TaVB4 (Pmma)

This crystal was modelled from VB2 (P6/mmm) by making a 2 + 2 superlattice of V and W (10-10) planes, then replacing W by Ta.

Method
We optimised the atoms and lattice with plane-wave r2SCAN in our DFT code, keeping the symmetry. For comparison we relaxed it with the hybrid HSE06 (our DFT code), PBEsol (our DFT code) and the machine-learned potential MACE-MPA-0.

Computing times, on virtual CPUs of a shared AMD EPYC server
Method | k-points | One run
r2SCAN (our DFT code) | 11×11×3 | 66 s on 1 CPU
PBEsol (our DFT code) | 11×11×3 | 38 s on 1 CPU
r2SCAN+rVV10 (our DFT code) | 11×11×3 | 32 s on 1 CPU
HSE06 (our DFT code) | 10×10×3 | 2 min on 4 CPUs
HSE12s (our DFT code) | 10×10×3 | 98 s on 4 CPUs
RPA@PBEsol (VASP) | n/a | not given
MACE-MPA-0 | n/a | 1.1 s on 1 CPU
PBEsol+DMFT (w2dynamics) | 12×12×4 | not given
One run is the wall time to compute the 12-atom cell from scratch, at fixed geometry with those k-points, plus any analysis of its bands, orbitals and charges, which differs between methods. The RPA's time for a cell covers about twenty starts of its program, on the primitive cell and several k-meshes, which count as one run. DMFT's k-points and times are for primitive cells, which can have fewer atoms, and one run covers its bands and all the iterations of its loop.

HSE06 tends to make a metal's bands too wide and its moments too large, so a GGA is often nearer to measurement. The density of states is a broadened average over interpolated bands, and can be 20% or more from the value at the Fermi level itself.

Structure
data_TaVB4
_symmetry_space_group_name_H-M 'Pmma'
_symmetry_Int_Tables_number 51
_cell_length_a 3.05
_cell_length_b 3.177
_cell_length_c 10.537
_cell_angle_alpha 90
_cell_angle_beta 90
_cell_angle_gamma 90
loop_
_atom_site_label
_atom_site_fract_x
_atom_site_fract_y
_atom_site_fract_z
B1 0.75 0.5 0.0431
B2 0.25 0.5 0.4604
B3 0.75 0.5 0.2159
B4 0.25 0.5 0.2985
Ta1 0.25 0 0.1289
V1 0.25 0 0.6213

Properties
Property | r2SCAN | HSE06 | PBEsol | MACE-MPA-0
Formation energy (eV/atom) | −0.704 | −0.734 | −0.732 | −0.696
Volume per atom (Å³) | 8.51 | 8.41 | 8.42 | 8.49
Bulk modulus (GPa) | 303 | 316 | 306 | 298
Density of states within 0.4 eV of E_F (states/eV per atom) | 0.38 | 0.29 | 0.39 | n/a
Shear modulus (GPa) | 228 | 243 | 230 | 242
Debye temperature from elasticity (K) | 812 | 838 | 815 | 836

It has no band gap in r2SCAN, and the states at the Fermi level are mainly V d and Ta d. It has none in HSE06 or HSE12s either. Dynamical mean-field theory (PBEsol+DMFT in w2dynamics; U = 4.9 eV and J = 0.64 eV on V d) describes the paramagnet at 600 K. Such results depend on U and J. The paramagnet is a Fermi liquid. It has a mass enhancement of 1.2 and no large unscreened d moment.

Experiment
A sample of this composition has been made, with a cell that fits P6/mmm (Holleck, 1967).

Stability
At 0 K, PBEsol finds no imaginary vibration at the zone centre. The RPA's numerical error is about 5 meV per atom in a crystal with a clear gap and 15 in one without (40 in a magnetic metal), or at times three times that, so it doesn't resolve smaller differences. In RPA@PBEsol (VASP), at the r2SCAN geometry and so with some strain energy, this crystal's formation energy from the elements is −0.681 eV/atom.